Trigonal CdZnSiGeO6 from first principles

CdZnSiGeO6 was modelled from CdZnSn2O6 (R3; itself made from CdSnO3 by substitution) by replacing 50% of the Sn by Ge in an ordered pattern, then replacing Sn by Si.

How was it computed?
VASP relaxed the cell in PBEsol, with PBE PAW potentials (O, Si, Zn, Ge_d, Cd), a 520 eV cutoff, Gaussian smearing of 0.02 eV. That geometry also served for the hybrid HSE06@PBE (GPAW). A copy was also relaxed with the machine-learned potential MACE-MPA-0.

Computing times, on virtual CPUs of a shared server
Method | k-points | One run
PBEsol (VASP) | 6×6×6 | not given
HSE06@PBE (GPAW) | 3×3×3 | 3.4 min on 2 CPUs
MACE-MPA-0 | n/a | under 1 s on 1 CPU
One run is the wall time to compute the 10-atom cell from scratch, at fixed geometry with those k-points, plus any analysis of its bands, orbitals and charges, which differs between methods.

The HSE06@PBE k-mesh misses a band edge, which was reached by a step of 0.10 eV along the PBEsol bands.

What does the calculation predict?
Property | Method and value
Band gap (eV) | PBEsol gives 2.36, HSE06@PBE gives 4.06
Formation energy (eV/atom) | PBEsol gives −1.885, MACE-MPA-0 gives −1.913
Volume per atom (Å³) | PBEsol gives 10.78, MACE-MPA-0 gives 11.37
Bulk modulus (GPa) | MACE-MPA-0 gives 101
Harmonic-mean electron mass (m_e) | PBEsol gives 0.271

In PBEsol the gap is indirect; the valence edge is mainly O p.

What is known of its stability?
At 0 K, MACE-MPA-0 finds no imaginary vibration in a supercell of 80 atoms.

Where are the atoms?
Trigonal, R3 (No. 146, hexagonal axes), with a = 4.967 Å, c = 15.133 Å
O 9b (0.3241, 0.2768, 0.1049), 9b (0.3121, 0.0321, 0.2405)
Zn 3a (0, 0, 0.5950)
Cd 3a (0, 0, 0.3663)
Si 3a (0, 0, 0.1645)
Ge 3a (0, 0, 0.8379)

Zn has 3 O at 1.90 Å; Cd has 6 O at 2.20 to 2.41 Å; Si has 6 O at 1.76 to 1.87 Å.